Relaxed structures: Sr2PbTi3O9

Biaxial strain was applied to Sr2PbTi3O9 in the (001) plane. Positive strain is tensile. The atoms and the rest of the lattice relaxed, so that the only stress is the imposed one.

Sr2PbTi3O9 (P4/mmm), unstable to distortion according to a learned potential, relaxed in r2SCAN (VASP):
{"group": "P4/mmm", "cell": {"a": 3.921, "c": 11.772}, "sites": [["O", "1c", 0.5, 0.5, 0], ["O", "2e", 0, 0.5, 0.5], ["O", "2h", 0.5, 0.5, 0.334], ["O", "4i", 0, 0.5, 0.1702], ["Pb", "1a", 0, 0, 0], ["Sr", "2g", 0, 0, 0.3341], ["Ti", "1d", 0.5, 0.5, 0.5], ["Ti", "2h", 0.5, 0.5, 0.1681]]}

Sr2PbTi3O9 (P4/mmm), unstable to distortion according to a learned potential, relaxed in PBE (VASP):
{"group": "P4/mmm", "cell": {"a": 3.949, "c": 11.857}, "sites": [["O", "1c", 0.5, 0.5, 0], ["O", "2e", 0, 0.5, 0.5], ["O", "2h", 0.5, 0.5, 0.334], ["O", "4i", 0, 0.5, 0.1705], ["Pb", "1a", 0, 0, 0], ["Sr", "2g", 0, 0, 0.3341], ["Ti", "1d", 0.5, 0.5, 0.5], ["Ti", "2h", 0.5, 0.5, 0.1683]]}

Sr2PbTi3O9 (P4/mmm), -1% biaxial strain in the (001) plane, relaxed in r2SCAN (VASP):
{"group": "P4/mmm", "cell": {"a": 3.882, "c": 11.854}, "sites": [["O", "1c", 0.5, 0.5, 0], ["O", "2e", 0, 0.5, 0.5], ["O", "2h", 0.5, 0.5, 0.3341], ["O", "4i", 0, 0.5, 0.1705], ["Pb", "1a", 0, 0, 0], ["Sr", "2g", 0, 0, 0.3342], ["Ti", "1d", 0.5, 0.5, 0.5], ["Ti", "2h", 0.5, 0.5, 0.1684]]}

Sr2PbTi3O9 (P4/mmm), -1% biaxial strain in the (001) plane, relaxed in PBE (VASP):
{"group": "P4/mmm", "cell": {"a": 3.91, "c": 11.943}, "sites": [["O", "1c", 0.5, 0.5, 0], ["O", "2e", 0, 0.5, 0.5], ["O", "2h", 0.5, 0.5, 0.3342], ["O", "4i", 0, 0.5, 0.1708], ["Pb", "1a", 0, 0, 0], ["Sr", "2g", 0, 0, 0.3342], ["Ti", "1d", 0.5, 0.5, 0.5], ["Ti", "2h", 0.5, 0.5, 0.1685]]}

Sr2PbTi3O9 (P4/mmm), -0.5% biaxial strain in the (001) plane, relaxed in r2SCAN (VASP):
{"group": "P4/mmm", "cell": {"a": 3.902, "c": 11.812}, "sites": [["O", "1c", 0.5, 0.5, 0], ["O", "2e", 0, 0.5, 0.5], ["O", "2h", 0.5, 0.5, 0.334], ["O", "4i", 0, 0.5, 0.1704], ["Pb", "1a", 0, 0, 0], ["Sr", "2g", 0, 0, 0.3341], ["Ti", "1d", 0.5, 0.5, 0.5], ["Ti", "2h", 0.5, 0.5, 0.1683]]}

Sr2PbTi3O9 (P4/mmm), -0.5% biaxial strain in the (001) plane, relaxed in PBE (VASP):
{"group": "P4/mmm", "cell": {"a": 3.93, "c": 11.899}, "sites": [["O", "1c", 0.5, 0.5, 0], ["O", "2e", 0, 0.5, 0.5], ["O", "2h", 0.5, 0.5, 0.3341], ["O", "4i", 0, 0.5, 0.1707], ["Pb", "1a", 0, 0, 0], ["Sr", "2g", 0, 0, 0.3341], ["Ti", "1d", 0.5, 0.5, 0.5], ["Ti", "2h", 0.5, 0.5, 0.1684]]}

Sr2PbTi3O9 (P4/mmm), +0.5% biaxial strain in the (001) plane, relaxed in r2SCAN (VASP):
{"group": "P4/mmm", "cell": {"a": 3.941, "c": 11.733}, "sites": [["O", "1c", 0.5, 0.5, 0], ["O", "2e", 0, 0.5, 0.5], ["O", "2h", 0.5, 0.5, 0.3339], ["O", "4i", 0, 0.5, 0.1701], ["Pb", "1a", 0, 0, 0], ["Sr", "2g", 0, 0, 0.334], ["Ti", "1d", 0.5, 0.5, 0.5], ["Ti", "2h", 0.5, 0.5, 0.168]]}

Sr2PbTi3O9 (P4/mmm), +0.5% biaxial strain in the (001) plane, relaxed in PBE (VASP):
{"group": "P4/mmm", "cell": {"a": 3.969, "c": 11.817}, "sites": [["O", "1c", 0.5, 0.5, 0], ["O", "2e", 0, 0.5, 0.5], ["O", "2h", 0.5, 0.5, 0.334], ["O", "4i", 0, 0.5, 0.1704], ["Pb", "1a", 0, 0, 0], ["Sr", "2g", 0, 0, 0.334], ["Ti", "1d", 0.5, 0.5, 0.5], ["Ti", "2h", 0.5, 0.5, 0.1681]]}

Sr2PbTi3O9 (P4/mmm), +1% biaxial strain in the (001) plane, relaxed in r2SCAN (VASP):
{"group": "P4/mmm", "cell": {"a": 3.961, "c": 11.695}, "sites": [["O", "1c", 0.5, 0.5, 0], ["O", "2e", 0, 0.5, 0.5], ["O", "2h", 0.5, 0.5, 0.3338], ["O", "4i", 0, 0.5, 0.17], ["Pb", "1a", 0, 0, 0], ["Sr", "2g", 0, 0, 0.3339], ["Ti", "1d", 0.5, 0.5, 0.5], ["Ti", "2h", 0.5, 0.5, 0.1679]]}

Sr2PbTi3O9 (P4/mmm), +1% biaxial strain in the (001) plane, relaxed in PBE (VASP):
{"group": "P4/mmm", "cell": {"a": 3.989, "c": 11.778}, "sites": [["O", "1c", 0.5, 0.5, 0], ["O", "2e", 0, 0.5, 0.5], ["O", "2h", 0.5, 0.5, 0.3339], ["O", "4i", 0, 0.5, 0.1703], ["Pb", "1a", 0, 0, 0], ["Sr", "2g", 0, 0, 0.3339], ["Ti", "1d", 0.5, 0.5, 0.5], ["Ti", "2h", 0.5, 0.5, 0.168]]}

Sr2PbTi3O9 (P4/mmm), +1% biaxial strain in the (001) plane, other dimensions held, relaxed in r2SCAN (VASP):
{"group": "P4/mmm", "cell": {"a": 3.961, "c": 11.772}, "sites": [["O", "1c", 0.5, 0.5, 0], ["O", "2e", 0, 0.5, 0.5], ["O", "2h", 0.5, 0.5, 0.3339], ["O", "4i", 0, 0.5, 0.17], ["Pb", "1a", 0, 0, 0], ["Sr", "2g", 0, 0, 0.3339], ["Ti", "1d", 0.5, 0.5, 0.5], ["Ti", "2h", 0.5, 0.5, 0.168]]}

Sr2PbTi3O9 (P4/mmm), +1% biaxial strain in the (001) plane, other dimensions held, relaxed in PBE (VASP):
{"group": "P4/mmm", "cell": {"a": 3.989, "c": 11.857}, "sites": [["O", "1c", 0.5, 0.5, 0], ["O", "2e", 0, 0.5, 0.5], ["O", "2h", 0.5, 0.5, 0.3339], ["O", "4i", 0, 0.5, 0.1704], ["Pb", "1a", 0, 0, 0], ["Sr", "2g", 0, 0, 0.3339], ["Ti", "1d", 0.5, 0.5, 0.5], ["Ti", "2h", 0.5, 0.5, 0.1681]]}
